Relaxed structures: PbCuOF

In PbCuOF, every Cu atom was replaced by Li, Ag or Au. Each began in the structure of PbCuOF, and the atoms and the lattice relaxed within its symmetry.

PbCuOF (P4/nmm), unstable to distortion according to a learned potential, relaxed in PBE (VASP):
{"group": "P4/nmm", "origin": 2, "cell": {"a": 3.882, "c": 7.836}, "sites": [["Cu", "2b", 0.25, 0.75, 0.5], ["F", "2a", 0.25, 0.75, 0], ["O", "2c", 0.25, 0.25, 0.3814], ["Pb", "2c", 0.25, 0.25, 0.7943]]}
